Relaxed structures: SiO2

Films of SiO2 with (001) faces were cut to different thicknesses. Each has the bulk's composition, and bare surfaces. The in-plane lattice was held at the bulk's, and all atoms relaxed.

The (001) surface of SiO2 (P41212), 5.1 Å film, relaxed in LDA (Quantum ESPRESSO):
9
Lattice="4.9343 0 0 0 4.9343 0 0 0 17.2392" pbc="T T F"
O 3.905 4.05 6.812
Si 4.15 0.513 7.344
O 0.646 1.238 7.387
O 3.137 1.46 8.122
Si 1.624 1.624 8.62
O 1.46 3.137 9.117
O 1.238 0.646 9.853
Si 0.513 4.15 9.896
O 4.05 3.905 10.427

The (001) surface of SiO2 (P41212), 6.8 Å film, relaxed in LDA (Quantum ESPRESSO):
12
Lattice="4.9343 0 0 0 4.9343 0 0 0 18.9441" pbc="T T F"
O 3.594 4.19 6.667
Si 3.989 0.575 7.291
O 0.528 1.192 7.4
O 3.035 1.54 8.147
Si 1.492 1.659 8.606
O 1.226 3.178 9.053
O 1.241 0.711 9.891
Si 0.975 4.126 10.338
O 4.366 4.008 10.797
O 1.939 3.659 11.545
Si 3.413 3.042 11.654
O 3.808 1.723 12.277

The (001) surface of SiO2 (P41212), 8.5 Å film, relaxed in LDA (Quantum ESPRESSO):
15
Lattice="4.9343 0 0 0 4.9343 0 0 0 20.6489" pbc="T T F"
O 3.612 4.062 6.654
Si 3.962 0.458 7.282
O 0.48 1.129 7.382
O 2.984 1.375 8.16
Si 1.445 1.559 8.601
O 1.236 3.084 9.057
O 1.112 0.623 9.881
Si 0.915 4.019 10.324
O 4.311 3.822 10.768
O 1.85 3.698 11.592
Si 3.375 3.489 12.048
O 3.559 1.951 12.489
O 3.806 4.455 13.267
Si 4.477 0.973 13.366
O 0.873 1.322 13.995
